Relaxed structures: ZnSe

Films of ZnSe with (10-10) faces were cut to different thicknesses. Each has the bulk's composition, and bare surfaces. The in-plane lattice was held at the bulk's, and all atoms relaxed.

The (10-10) surface of ZnSe (P63mc), 3.4 Å film, relaxed in r2SCAN (VASP):
8
Lattice="4.0025 0 0 0 13.1111 0 0 0 15.2999" pbc="T T F"
Se 0 1.131 6.547
Se 2.001 10.631 6.616
Zn 2.001 12.99 6.82
Zn 0 9.665 7.455
Zn 0 3.109 7.845
Zn 2.001 6.434 8.479
Se 2.001 4.075 8.683
Se 0 7.686 8.753

The (10-10) surface of ZnSe (P63mc), 3.4 Å film, relaxed in PBEsol (VASP):
8
Lattice="3.9835 0 0 0 13.0468 0 0 0 15.2999" pbc="T T F"
Se 0 1.136 6.53
Se 1.992 10.574 6.581
Zn 1.992 12.928 6.833
Zn 0 9.61 7.439
Zn 0 3.086 7.86
Zn 1.992 6.404 8.467
Se 1.992 4.051 8.719
Se 0 7.659 8.77

The (10-10) surface of ZnSe (P63mc), 10.3 Å film, relaxed in r2SCAN (VASP):
24
Lattice="4.0025 0 0 0 13.1111 0 0 0 22.1996" pbc="T T F"
Se 0 0.758 6.229
Zn 0 2.897 7.045
Se 2.001 10.615 7.436
Zn 2.001 13.03 7.377
Se 2.001 4.132 7.615
Zn 2.001 6.419 8.27
Zn 0 10.178 8.659
Se 0 7.528 8.862
Se 2.001 0.841 9.816
Zn 2.001 3.266 10.043
Zn 0 0.081 10.989
Se 0 4.172 11.111
Se 0 10.728 11.089
Zn 0 6.637 11.211
Zn 2.001 9.822 12.156
Se 2.001 7.397 12.383
Se 0 0.972 13.337
Zn 0 3.622 13.54
Zn 2.001 12.974 13.93
Se 2.001 10.688 14.585
Se 2.001 4.059 14.764
Zn 2.001 6.474 14.822
Zn 0 9.452 15.154
Se 0 7.314 15.971

The (10-10) surface of ZnSe (P63mc), 10.3 Å film, relaxed in PBEsol (VASP):
24
Lattice="3.9835 0 0 0 13.0468 0 0 0 22.1996" pbc="T T F"
Se 0 0.735 6.26
Zn 0 2.863 7.098
Se 1.992 10.552 7.441
Zn 1.992 12.962 7.424
Se 1.992 4.108 7.643
Zn 1.992 6.381 8.318
Zn 0 10.141 8.679
Se 0 7.516 8.875
Se 1.992 0.836 9.823
Zn 1.992 3.257 10.046
Zn 0 0.092 11.004
Se 0 4.16 11.112
Se 0 10.683 11.088
Zn 0 6.616 11.196
Zn 1.992 9.781 12.154
Se 1.992 7.359 12.377
Se 0 0.993 13.324
Zn 0 3.618 13.521
Zn 1.992 12.904 13.882
Se 1.992 10.631 14.557
Se 1.992 4.029 14.759
Zn 1.992 6.438 14.775
Zn 0 9.386 15.101
Se 0 7.259 15.94
